Relaxed structures: Sc4Ru7Ge6

In Sc4Ru7Ge6, one Ge atom in 12 was replaced by Si, As or Bi. All runs used one cell of 34 atoms, in which the atoms and the lattice relaxed.

Sc4Ru7Ge6 (Im-3m), relaxed in r2SCAN:
{"group": "Im-3m", "cell": {"a": 8.11}, "sites": [["Ge", "12e", 0, 0, 0.3105], ["Ru", "2a", 0, 0, 0], ["Ru", "12d", 0, 0.25, 0.5], ["Sc", "8c", 0.25, 0.25, 0.25]]}

Sc4Ru7Ge6 (Im-3m), relaxed in PBEsol:
{"group": "Im-3m", "cell": {"a": 8.059}, "sites": [["Ge", "12e", 0, 0, 0.3089], ["Ru", "2a", 0, 0, 0], ["Ru", "12d", 0, 0.25, 0.5], ["Sc", "8c", 0.25, 0.25, 0.25]]}

Sc4Ru7Ge6 (Im-3m), relaxed in r2SCAN+SOC:
{"group": "Im-3m", "cell": {"a": 8.11}, "sites": [["Ge", "12e", 0, 0, 0.3105], ["Ru", "2a", 0, 0, 0], ["Ru", "12d", 0, 0.25, 0.5], ["Sc", "8c", 0.25, 0.25, 0.25]]}

Si substituting for Ge in Sc4Ru7Ge6 (Im-3m), 1 in 12, relaxed in r2SCAN:
{"group": "P4mm", "cell": {"a": 8.109, "c": 8.08}, "sites": [["Ge", "1a", 0, 0, 0.3058], ["Ge", "1b", 0.5, 0.5, 0.1886], ["Ge", "1b", 0.5, 0.5, 0.8096], ["Ge", "4e", 0, 0.3099, 0.002], ["Ge", "4f", 0.1894, 0.5, 0.502], ["Ru", "1a", 0, 0, 0.9821], ["Ru", "1b", 0.5, 0.5, 0.4986], ["Ru", "2c", 0, 0.5, 0.2512], ["Ru", "2c", 0, 0.5, 0.7513], ["Ru", "4e", 0, 0.2482, 0.5003], ["Ru", "4f", 0.2499, 0.5, 0], ["Sc", "4d", 0.2466, 0.2466, 0.7516], ["Sc", "4d", 0.252, 0.252, 0.2518], ["Si", "1a", 0, 0, 0.6798]]}

Si substituting for Ge in Sc4Ru7Ge6 (Im-3m), 1 in 12, relaxed in PBEsol:
{"group": "P4mm", "cell": {"a": 8.058, "c": 8.032}, "sites": [["Ge", "1a", 0, 0, 0.303], ["Ge", "1b", 0.5, 0.5, 0.1895], ["Ge", "1b", 0.5, 0.5, 0.8073], ["Ge", "4e", 0, 0.3084, 0.0025], ["Ge", "4f", 0.191, 0.5, 0.5025], ["Ru", "1a", 0, 0, 0.983], ["Ru", "1b", 0.5, 0.5, 0.4976], ["Ru", "2c", 0, 0.5, 0.2514], ["Ru", "2c", 0, 0.5, 0.7516], ["Ru", "4e", 0, 0.2482, 0.4999], ["Ru", "4f", 0.2499, 0.5, 0.9995], ["Sc", "4d", 0.2462, 0.2462, 0.7518], ["Sc", "4d", 0.2525, 0.2525, 0.2519], ["Si", "1a", 0, 0, 0.6814]]}

Si substituting for Ge in Sc4Ru7Ge6 (Im-3m), 1 in 12, relaxed in r2SCAN+SOC:
{"group": "P4mm", "cell": {"a": 8.11, "c": 8.081}, "sites": [["Ge", "1a", 0, 0, 0.3058], ["Ge", "1b", 0.5, 0.5, 0.1886], ["Ge", "1b", 0.5, 0.5, 0.8095], ["Ge", "4e", 0, 0.3099, 0.002], ["Ge", "4f", 0.1894, 0.5, 0.502], ["Ru", "1a", 0, 0, 0.9822], ["Ru", "1b", 0.5, 0.5, 0.4985], ["Ru", "2c", 0, 0.5, 0.2512], ["Ru", "2c", 0, 0.5, 0.7513], ["Ru", "4e", 0, 0.2482, 0.5003], ["Ru", "4f", 0.2499, 0.5, 0], ["Sc", "4d", 0.2466, 0.2466, 0.7516], ["Sc", "4d", 0.2521, 0.2521, 0.2518], ["Si", "1a", 0, 0, 0.6798]]}

As substituting for Ge in Sc4Ru7Ge6 (Im-3m), 1 in 12, relaxed in r2SCAN:
{"group": "P4mm", "cell": {"a": 8.105, "c": 8.117}, "sites": [["As", "1a", 0, 0, 0.6875], ["Ge", "1a", 0, 0, 0.304], ["Ge", "1b", 0.5, 0.5, 0.1893], ["Ge", "1b", 0.5, 0.5, 0.8101], ["Ge", "4e", 0, 0.3114, 0.0013], ["Ge", "4f", 0.189, 0.5, 0.5004], ["Ru", "1a", 0, 0, 0.9929], ["Ru", "1b", 0.5, 0.5, 0.4996], ["Ru", "2c", 0, 0.5, 0.2507], ["Ru", "2c", 0, 0.5, 0.7499], ["Ru", "4e", 0, 0.2491, 0.4996], ["Ru", "4f", 0.2503, 0.5, 0.9999], ["Sc", "4d", 0.25, 0.25, 0.7523], ["Sc", "4d", 0.2503, 0.2503, 0.2504]]}

As substituting for Ge in Sc4Ru7Ge6 (Im-3m), 1 in 12, relaxed in PBEsol:
{"group": "P4mm", "cell": {"a": 8.055, "c": 8.062}, "sites": [["As", "1a", 0, 0, 0.6878], ["Ge", "1a", 0, 0, 0.3025], ["Ge", "1b", 0.5, 0.5, 0.1907], ["Ge", "1b", 0.5, 0.5, 0.8084], ["Ge", "4e", 0, 0.3097, 0.0016], ["Ge", "4f", 0.1908, 0.5, 0.5007], ["Ru", "1a", 0, 0, 0.9921], ["Ru", "1b", 0.5, 0.5, 0.4994], ["Ru", "2c", 0, 0.5, 0.2509], ["Ru", "2c", 0, 0.5, 0.75], ["Ru", "4e", 0, 0.2493, 0.4995], ["Ru", "4f", 0.2502, 0.5, 0.9998], ["Sc", "4d", 0.2495, 0.2495, 0.7523], ["Sc", "4d", 0.2506, 0.2506, 0.2504]]}

As substituting for Ge in Sc4Ru7Ge6 (Im-3m), 1 in 12, relaxed in r2SCAN+SOC:
{"group": "P4mm", "cell": {"a": 8.106, "c": 8.116}, "sites": [["As", "1a", 0, 0, 0.6875], ["Ge", "1a", 0, 0, 0.3041], ["Ge", "1b", 0.5, 0.5, 0.1895], ["Ge", "1b", 0.5, 0.5, 0.8101], ["Ge", "4e", 0, 0.3113, 0.0012], ["Ge", "4f", 0.1891, 0.5, 0.5004], ["Ru", "1a", 0, 0, 0.993], ["Ru", "1b", 0.5, 0.5, 0.4997], ["Ru", "2c", 0, 0.5, 0.2507], ["Ru", "2c", 0, 0.5, 0.7499], ["Ru", "4e", 0, 0.2491, 0.4996], ["Ru", "4f", 0.2503, 0.5, 0], ["Sc", "4d", 0.25, 0.25, 0.7522], ["Sc", "4d", 0.2503, 0.2503, 0.2504]]}

Bi substituting for Ge in Sc4Ru7Ge6 (Im-3m), 1 in 12, relaxed in r2SCAN:
{"group": "P4mm", "cell": {"a": 8.143, "c": 8.198}, "sites": [["Bi", "1a", 0, 0, 0.7089], ["Ge", "1a", 0, 0, 0.3262], ["Ge", "1b", 0.5, 0.5, 0.193], ["Ge", "1b", 0.5, 0.5, 0.8193], ["Ge", "4e", 0, 0.3112, 0.9957], ["Ge", "4f", 0.191, 0.5, 0.4941], ["Ru", "1a", 0, 0, 0.0329], ["Ru", "1b", 0.5, 0.5, 0.5089], ["Ru", "2c", 0, 0.5, 0.247], ["Ru", "2c", 0, 0.5, 0.7468], ["Ru", "4e", 0, 0.2572, 0.498], ["Ru", "4f", 0.2495, 0.5, 0.0019], ["Sc", "4d", 0.2454, 0.2454, 0.2462], ["Sc", "4d", 0.2651, 0.2651, 0.7449]]}

Bi substituting for Ge in Sc4Ru7Ge6 (Im-3m), 1 in 12, relaxed in PBEsol:
{"group": "P4mm", "cell": {"a": 8.091, "c": 8.145}, "sites": [["Bi", "1a", 0, 0, 0.7101], ["Ge", "1a", 0, 0, 0.3262], ["Ge", "1b", 0.5, 0.5, 0.1957], ["Ge", "1b", 0.5, 0.5, 0.8188], ["Ge", "4e", 0, 0.3094, 0.995], ["Ge", "4f", 0.1929, 0.5, 0.4935], ["Ru", "1a", 0, 0, 0.0332], ["Ru", "1b", 0.5, 0.5, 0.5102], ["Ru", "2c", 0, 0.5, 0.2467], ["Ru", "2c", 0, 0.5, 0.7462], ["Ru", "4e", 0, 0.2575, 0.4982], ["Ru", "4f", 0.2493, 0.5, 0.0025], ["Sc", "4d", 0.2448, 0.2448, 0.2462], ["Sc", "4d", 0.2654, 0.2654, 0.7447]]}

Bi substituting for Ge in Sc4Ru7Ge6 (Im-3m), 1 in 12, relaxed in r2SCAN+SOC:
{"group": "P4mm", "cell": {"a": 8.142, "c": 8.199}, "sites": [["Bi", "1a", 0, 0, 0.7089], ["Ge", "1a", 0, 0, 0.3254], ["Ge", "1b", 0.5, 0.5, 0.193], ["Ge", "1b", 0.5, 0.5, 0.8192], ["Ge", "4e", 0, 0.3112, 0.9959], ["Ge", "4f", 0.191, 0.5, 0.4943], ["Ru", "1a", 0, 0, 0.0327], ["Ru", "1b", 0.5, 0.5, 0.5088], ["Ru", "2c", 0, 0.5, 0.2472], ["Ru", "2c", 0, 0.5, 0.7467], ["Ru", "4e", 0, 0.2569, 0.4978], ["Ru", "4f", 0.2494, 0.5, 0.0019], ["Sc", "4d", 0.2455, 0.2455, 0.2462], ["Sc", "4d", 0.265, 0.265, 0.745]]}
